Relaxed structures: ZnHgPb2O6

In ZnHgPb2O6, every Pb atom was replaced by Si, Ge or Sn. Each began in the structure of ZnHgPb2O6, and the atoms and the lattice relaxed within its symmetry.

ZnHgPb2O6 (R3), relaxed in HSE12+SOC:
{"group": "R3", "cell": {"a": 5.552, "c": 14.539}, "sites": [["Hg", "3a", 0, 0, 0.2497], ["O", "9b", 0.0054, 0.6843, 0.097], ["O", "9b", 0.0296, 0.3999, 0.2705], ["Pb", "3a", 0, 0, 0.0101], ["Pb", "3a", 0, 0, 0.4989], ["Zn", "3a", 0, 0, 0.7148]]}

ZnHgSi2O6 (R3), relaxed in PBEsol:
{"group": "R3", "cell": {"a": 4.992, "c": 12.549}, "sites": [["Hg", "3a", 0, 0, 0.7434], ["O", "9b", 0.0005, 0.5982, 0.2405], ["O", "9b", 0.1024, 0.3371, 0.0722], ["Si", "3a", 0, 0, 0.4927], ["Si", "3a", 0, 0, 0.9924], ["Zn", "3a", 0, 0, 0.2573]]}

ZnHgSi2O6 (R3), relaxed in HSE12+SOC:
{"group": "R3", "cell": {"a": 4.965, "c": 12.486}, "sites": [["Hg", "3a", 0, 0, 0.7435], ["O", "9b", 0.0006, 0.5948, 0.2405], ["O", "9b", 0.1036, 0.3369, 0.0722], ["Si", "3a", 0, 0, 0.4926], ["Si", "3a", 0, 0, 0.9924], ["Zn", "3a", 0, 0, 0.2574]]}

ZnHgGe2O6 (R3), relaxed in PBEsol:
{"group": "R3", "cell": {"a": 5.179, "c": 13.174}, "sites": [["Ge", "3a", 0, 0, 0.0094], ["Ge", "3a", 0, 0, 0.5034], ["Hg", "3a", 0, 0, 0.254], ["O", "9b", 0.0021, 0.6191, 0.7615], ["O", "9b", 0.012, 0.4223, 0.2657], ["Zn", "3a", 0, 0, 0.7277]]}

ZnHgGe2O6 (R3), relaxed in HSE12+SOC:
{"group": "R3", "cell": {"a": 5.139, "c": 13.096}, "sites": [["Ge", "3a", 0, 0, 0.0094], ["Ge", "3a", 0, 0, 0.5044], ["Hg", "3a", 0, 0, 0.2545], ["O", "9b", 0.0011, 0.6137, 0.7611], ["O", "9b", 0.0102, 0.4236, 0.265], ["Zn", "3a", 0, 0, 0.7292]]}

ZnHgSn2O6 (R3), relaxed in r2SCAN:
{"group": "R3", "cell": {"a": 5.429, "c": 14.127}, "sites": [["Hg", "3a", 0, 0, 0.2528], ["O", "9b", 0.0052, 0.6435, 0.7617], ["O", "9b", 0.0199, 0.4098, 0.2678], ["Sn", "3a", 0, 0, 0.0117], ["Sn", "3a", 0, 0, 0.5026], ["Zn", "3a", 0, 0, 0.7204]]}

ZnHgSn2O6 (R3), relaxed in PBEsol:
{"group": "R3", "cell": {"a": 5.436, "c": 14.118}, "sites": [["Hg", "3a", 0, 0, 0.2516], ["O", "9b", 0.0072, 0.6472, 0.7623], ["O", "9b", 0.022, 0.4082, 0.2684], ["Sn", "3a", 0, 0, 0.0115], ["Sn", "3a", 0, 0, 0.5017], ["Zn", "3a", 0, 0, 0.7192]]}

ZnHgSn2O6 (R3), relaxed in HSE12+SOC:
{"group": "R3", "cell": {"a": 5.398, "c": 14.095}, "sites": [["Hg", "3a", 0, 0, 0.7464], ["O", "9b", 0.03, 0.6923, 0.5719], ["O", "9b", 0.0742, 0.352, 0.0659], ["Sn", "3a", 0, 0, 0.497], ["Sn", "3a", 0, 0, 0.9882], ["Zn", "3a", 0, 0, 0.279]]}

ZnHgSn2O6 (R3), held on the lattice of ZnHgPb2O6, relaxed in r2SCAN:
{"group": "R3", "cell": {"a": 5.607, "c": 14.629}, "sites": [["Hg", "3a", 0, 0, 0.7429], ["O", "9b", 0.0302, 0.6952, 0.5732], ["O", "9b", 0.0763, 0.3555, 0.0641], ["Sn", "3a", 0, 0, 0.4976], ["Sn", "3a", 0, 0, 0.9871], ["Zn", "3a", 0, 0, 0.2845]]}

ZnHgSn2O6 (R3), held on the lattice of ZnHgPb2O6, relaxed in PBEsol:
{"group": "R3", "cell": {"a": 5.609, "c": 14.593}, "sites": [["Hg", "3a", 0, 0, 0.7433], ["O", "9b", 0.0275, 0.6912, 0.5729], ["O", "9b", 0.0742, 0.3574, 0.0636], ["Sn", "3a", 0, 0, 0.4985], ["Sn", "3a", 0, 0, 0.9871], ["Zn", "3a", 0, 0, 0.2854]]}

ZnHgSn2O6 (R3), held on the lattice of ZnHgPb2O6, relaxed in HSE12+SOC:
{"group": "R3", "cell": {"a": 5.552, "c": 14.542}, "sites": [["Hg", "3a", 0, 0, 0.2582], ["O", "9b", 0.0009, 0.6359, 0.7598], ["O", "9b", 0.0202, 0.4072, 0.2685], ["Sn", "3a", 0, 0, 0.0127], ["Sn", "3a", 0, 0, 0.5029], ["Zn", "3a", 0, 0, 0.717]]}
